Relaxed structures: Pb2Sn4S3Se3

Films of Pb2Sn4S3Se3 with (10-10) faces were cut to different thicknesses. Each has the bulk's composition, and bare surfaces. The in-plane lattice was held at the bulk's, and all atoms relaxed.

Pb2Sn4S3Se3 (P-3m1), relaxed in r2SCAN+rVV10:
{"group": "P-3m1", "cell": {"a": 4.193, "c": 20.565}, "sites": [["Pb", "2c", 0, 0, 0.2469], ["S", "1b", 0, 0, 0.5], ["S", "2d", "1/3", "2/3", 0.1631], ["Se", "1a", 0, 0, 0], ["Se", "2d", "1/3", "2/3", 0.6627], ["Sn", "2d", "1/3", "2/3", 0.4217], ["Sn", "2d", "1/3", "2/3", 0.9149]]}

The (10-10) surface of Pb2Sn4S3Se3 (P-3m1), 3.6 Å film, relaxed in r2SCAN:
12
Lattice="4.2181 0 0 0 20.67 0 0 0 15.4042" pbc="T T F"
Pb 2.109 15.582 6.149
Sn 0 19.474 6.206
Sn 0 8.804 6.737
Se 0 13.662 6.833
S 0 17.234 7.193
Se 2.109 0 7.702
S 2.109 10.335 7.702
S 0 3.436 8.211
Se 0 7.008 8.571
Sn 0 11.866 8.667
Sn 0 1.196 9.198
Pb 2.109 5.088 9.255

The (10-10) surface of Pb2Sn4S3Se3 (P-3m1), 3.6 Å film, relaxed in PBEsol:
12
Lattice="4.1646 0 0 0 20.4349 0 0 0 15.4042" pbc="T T F"
Pb 2.082 15.406 5.985
Sn 0 19.259 6.2
Se 0 13.464 6.578
Sn 0 8.626 6.862
S 0 16.985 7.114
Se 2.082 0 7.702
S 2.082 10.217 7.702
S 0 3.45 8.291
Sn 0 11.809 8.542
Se 0 6.971 8.826
Sn 0 1.176 9.204
Pb 2.082 5.029 9.419

The (10-10) surface of Pb2Sn4S3Se3 (P-3m1), 3.6 Å film, relaxed in r2SCAN+rVV10:
12
Lattice="4.1928 0 0 0 20.5629 0 0 0 15.4042" pbc="T T F"
Pb 2.096 15.51 6.16
Sn 0 19.336 6.233
Sn 0 8.746 6.742
Se 0 13.566 6.786
S 0 17.125 7.279
Se 2.096 0 7.702
S 2.096 10.281 7.702
S 0 3.438 8.126
Se 0 6.997 8.619
Sn 0 11.816 8.662
Sn 0 1.227 9.171
Pb 2.096 5.053 9.244

The (10-10) surface of Pb2Sn4S3Se3 (P-3m1), 7.2 Å film, relaxed in r2SCAN:
24
Lattice="4.2181 0 0 0 20.67 0 0 0 19.0104" pbc="T T F"
Se 0 13.826 6.326
S 0 3.453 6.439
Sn 0 8.481 6.891
Sn 0 18.468 6.994
Pb 2.109 4.928 7.263
Pb 2.109 15.384 7.301
Se 2.109 20.1 7.485
S 2.109 9.853 7.633
Sn 0 1.835 8.511
Sn 0 12.164 8.599
Se 0 6.951 9.234
S 0 17.38 9.443
S 2.109 3.29 9.567
Se 2.109 13.719 9.776
Sn 2.109 8.506 10.412
Sn 2.109 18.835 10.499
S 0 10.817 11.377
Se 0 0.57 11.525
Pb 0 5.286 11.709
Pb 0 15.742 11.747
Sn 2.109 2.202 12.017
Sn 2.109 12.189 12.119
S 2.109 17.217 12.571
Se 2.109 6.844 12.684

The (10-10) surface of Pb2Sn4S3Se3 (P-3m1), 7.2 Å film, relaxed in PBEsol:
24
Lattice="4.1646 0 0 0 20.4349 0 0 0 19.0104" pbc="T T F"
Se 0 13.809 6.332
S 0 3.508 6.393
Sn 0 8.438 7.009
Sn 0 18.304 7.117
Pb 2.082 4.982 7.239
Pb 2.082 15.351 7.353
Se 2.082 19.949 7.692
S 2.082 9.818 7.808
Sn 0 1.864 8.458
Sn 0 12.079 8.558
Se 0 6.801 9.237
S 2.082 3.331 9.532
S 0 17.104 9.478
Se 2.082 13.634 9.773
Sn 2.082 8.356 10.453
Sn 2.082 18.571 10.553
S 0 10.617 11.203
Se 0 0.486 11.319
Pb 0 5.084 11.658
Pb 0 15.453 11.772
Sn 2.082 2.131 11.893
Sn 2.082 11.997 12.001
S 2.082 16.927 12.618
Se 2.082 6.626 12.678

The (10-10) surface of Pb2Sn4S3Se3 (P-3m1), 7.2 Å film, relaxed in r2SCAN+rVV10:
24
Lattice="4.1928 0 0 0 20.5629 0 0 0 19.0104" pbc="T T F"
Se 0 13.777 6.341
S 0 3.443 6.456
Sn 0 8.435 6.901
Sn 0 18.39 6.994
Pb 2.096 4.932 7.279
Pb 2.096 15.343 7.322
Se 2.096 20.027 7.508
S 2.096 9.818 7.651
Sn 0 1.83 8.523
Sn 0 12.106 8.591
Se 0 6.897 9.233
S 0 17.269 9.424
S 2.096 3.294 9.586
Se 2.096 13.666 9.777
Sn 2.096 8.457 10.419
Sn 2.096 18.733 10.488
S 0 10.745 11.36
Se 0 0.536 11.503
Pb 0 5.22 11.688
Pb 0 15.631 11.732
Sn 2.096 2.173 12.016
Sn 2.096 12.128 12.109
S 2.096 17.119 12.555
Se 2.096 6.786 12.67

The (10-10) surface of Pb2Sn4S3Se3 (P-3m1), 10.8 Å film, relaxed in r2SCAN:
36
Lattice="4.2181 0 0 0 20.67 0 0 0 22.6166" pbc="T T F"
Se 0 13.702 6.426
S 0 3.373 6.461
Sn 0 8.779 6.846
Sn 0 18.64 6.914
Pb 2.109 4.983 7.195
Pb 2.109 15.405 7.316
Se 2.109 20.286 7.688
S 2.109 10.149 7.804
Sn 0 1.986 8.589
Sn 0 12.274 8.714
Se 0 7.041 8.88
S 0 17.286 9.068
S 2.109 3.576 9.641
Se 2.109 13.956 9.888
Sn 2.109 8.771 10.217
Sn 2.109 18.974 10.237
Pb 0 5.083 11.203
Se 0 0 11.308
S 0 10.335 11.308
Pb 0 15.587 11.414
Sn 2.109 1.696 12.38
Sn 2.109 11.899 12.4
Se 2.109 6.714 12.728
S 2.109 17.094 12.976
S 0 3.384 13.549
Se 0 13.629 13.736
Sn 0 8.396 13.903
Sn 0 18.684 14.028
S 2.109 10.521 14.813
Se 2.109 0.384 14.929
Pb 2.109 5.265 15.301
Pb 2.109 15.687 15.422
Sn 0 2.03 15.703
Sn 0 11.891 15.77
Se 0 6.968 16.191
S 0 17.297 16.156

The (10-10) surface of Pb2Sn4S3Se3 (P-3m1), 10.8 Å film, relaxed in PBEsol:
36
Lattice="4.1646 0 0 0 20.4349 0 0 0 22.6166" pbc="T T F"
S 0 3.235 6.549
Se 0 13.561 6.539
Sn 0 8.777 6.849
Sn 0 18.351 6.982
Pb 2.082 4.82 7.307
Pb 2.082 15.256 7.429
Se 2.082 20.054 7.685
S 2.082 10.144 7.837
Sn 0 1.787 8.662
Se 0 6.981 8.844
Sn 0 12.084 8.817
S 0 17.053 9.179
S 2.082 3.394 9.758
Se 2.082 13.774 9.999
Sn 2.082 8.648 10.213
Sn 2.082 18.708 10.278
Pb 0 5.032 11.126
Se 0 0 11.308
S 0 10.217 11.308
Pb 0 15.403 11.49
Sn 2.082 1.727 12.339
Sn 2.082 11.787 12.404
Se 2.082 6.661 12.617
S 2.082 17.041 12.859
S 0 3.382 13.438
Sn 0 8.351 13.8
Se 0 13.453 13.772
Sn 0 18.648 13.954
S 2.082 10.291 14.78
Se 2.082 0.381 14.931
Pb 2.082 5.179 15.187
Pb 2.082 15.615 15.31
Sn 0 2.084 15.634
Sn 0 11.658 15.767
Se 0 6.874 16.077
S 0 17.2 16.068

The (10-10) surface of Pb2Sn4S3Se3 (P-3m1), 10.8 Å film, relaxed in r2SCAN+rVV10:
36
Lattice="4.1928 0 0 0 20.5629 0 0 0 22.6166" pbc="T T F"
S 0 3.327 6.493
Se 0 13.617 6.455
Sn 0 8.731 6.854
Sn 0 18.54 6.924
Pb 2.096 4.943 7.223
Pb 2.096 15.327 7.339
Se 2.096 20.193 7.704
S 2.096 10.107 7.817
Sn 0 1.934 8.62
Sn 0 12.186 8.74
Se 0 6.997 8.893
S 0 17.189 9.08
S 2.096 3.534 9.673
Se 2.096 13.874 9.911
Sn 2.096 8.71 10.23
Sn 2.096 18.857 10.251
Pb 0 5.055 11.195
Se 0 0 11.308
S 0 10.281 11.308
Pb 0 15.508 11.422
Sn 2.096 1.706 12.365
Sn 2.096 11.853 12.387
Se 2.096 6.689 12.706
S 2.096 17.029 12.944
S 0 3.374 13.536
Se 0 13.566 13.724
Sn 0 8.377 13.876
Sn 0 18.629 13.997
S 2.096 10.456 14.799
Se 2.096 0.37 14.912
Pb 2.096 5.235 15.278
Pb 2.096 15.62 15.394
Sn 0 2.023 15.692
Sn 0 11.832 15.763
S 0 17.236 16.124
Se 0 6.946 16.162
